Relaxed structures: MgLaSn

Films of MgLaSn with (100) faces were cut to different thicknesses. Each has the bulk's composition, and bare surfaces. Indices refer to the conventional cell of the ordered crystal (I4/mmm). The in-plane lattice was held at the bulk's, and all atoms relaxed.

The (100) surface of MgLaSn (I4/mmm), 4.5 Å film, relaxed in r2SCAN:
12
Lattice="16.5779 0 0 0 4.5804 0 0 0 15.2646" pbc="T T F"
Mg 8.289 0 6.3
La 5.352 2.29 6.376
La 11.226 2.29 6.376
Mg 0 0 6.836
Sn 2.109 2.29 6.929
Sn 14.469 2.29 6.929
Sn 6.18 0 8.335
Sn 10.398 0 8.335
Mg 8.289 2.29 8.429
La 2.937 0 8.888
La 13.641 0 8.888
Mg 0 2.29 8.964

The (100) surface of MgLaSn (I4/mmm), 4.5 Å film, relaxed in PBEsol:
12
Lattice="16.3372 0 0 0 4.5291 0 0 0 15.2646" pbc="T T F"
Mg 8.169 0 6.296
La 5.285 2.265 6.409
La 11.053 2.265 6.409
Mg 0 0 6.81
Sn 2.081 2.265 6.892
Sn 14.256 2.265 6.892
Sn 6.088 0 8.372
Sn 10.25 0 8.372
Mg 8.169 2.265 8.455
La 2.884 0 8.855
La 13.453 0 8.855
Mg 0 2.265 8.968

The (100) surface of MgLaSn (I4/mmm), 6.8 Å film, relaxed in r2SCAN:
18
Lattice="16.5779 0 0 0 4.5804 0 0 0 17.5292" pbc="T T F"
Mg 0 0 6.422
Sn 2.038 2.29 6.536
Sn 14.54 2.29 6.536
Mg 8.289 0 6.617
La 5.461 2.29 6.565
La 11.117 2.29 6.565
La 2.725 0 8.765
Sn 6.058 0 8.765
Sn 10.52 0 8.765
La 13.853 0 8.765
Mg 0 2.29 8.765
Mg 8.289 2.29 8.765
Mg 8.289 0 10.912
Sn 2.038 2.29 10.993
La 5.461 2.29 10.964
La 11.117 2.29 10.964
Sn 14.54 2.29 10.993
Mg 0 0 11.107

The (100) surface of MgLaSn (I4/mmm), 6.8 Å film, relaxed in PBEsol:
18
Lattice="16.3372 0 0 0 4.5291 0 0 0 17.5292" pbc="T T F"
Mg 0 0 6.447
Mg 8.169 0 6.594
Sn 2.008 2.265 6.56
La 5.356 2.265 6.606
La 10.981 2.265 6.606
Sn 14.329 2.265 6.56
La 2.716 0 8.765
Sn 5.985 0 8.765
Sn 10.352 0 8.765
La 13.621 0 8.765
Mg 0 2.265 8.765
Mg 8.169 2.265 8.765
Mg 8.169 0 10.936
La 5.356 2.265 10.924
La 10.981 2.265 10.924
Sn 2.008 2.265 10.97
Sn 14.329 2.265 10.97
Mg 0 0 11.082

The (100) surface of MgLaSn (I4/mmm), 9.1 Å film, relaxed in r2SCAN:
24
Lattice="16.5779 0 0 0 4.5804 0 0 0 19.7938" pbc="T T F"
Mg 8.289 0 6.413
La 5.449 2.29 6.412
La 11.129 2.29 6.412
Mg 0 0 6.617
Sn 2.082 2.29 6.64
Sn 14.496 2.29 6.64
Sn 6.092 0 8.555
Sn 10.486 0 8.555
Mg 8.289 2.29 8.636
La 2.744 0 8.873
La 13.834 0 8.873
Mg 0 2.29 8.857
Mg 8.289 0 10.937
La 5.545 2.29 10.921
La 11.033 2.29 10.921
Mg 0 0 11.158
Sn 2.197 2.29 11.239
Sn 14.381 2.29 11.239
Sn 6.207 0 13.154
Sn 10.371 0 13.154
Mg 8.289 2.29 13.177
La 2.84 0 13.381
La 13.738 0 13.381
Mg 0 2.29 13.381

The (100) surface of MgLaSn (I4/mmm), 9.1 Å film, relaxed in PBEsol:
24
Lattice="16.3372 0 0 0 4.5291 0 0 0 19.7938" pbc="T T F"
Mg 8.169 0 6.415
La 5.36 2.265 6.458
La 10.977 2.265 6.458
Mg 0 0 6.652
Sn 2.058 2.265 6.674
Sn 14.279 2.265 6.674
Sn 6.001 0 8.581
Sn 10.336 0 8.581
Mg 8.169 2.265 8.636
La 2.72 0 8.889
La 13.617 0 8.889
Mg 0 2.265 8.887
Mg 8.169 0 10.907
La 5.449 2.265 10.905
La 10.888 2.265 10.905
Mg 0 0 11.158
Sn 2.168 2.265 11.213
Sn 14.169 2.265 11.213
Sn 6.111 0 13.119
Sn 10.227 0 13.119
Mg 8.169 2.265 13.141
La 2.809 0 13.336
La 13.528 0 13.336
Mg 0 2.265 13.379
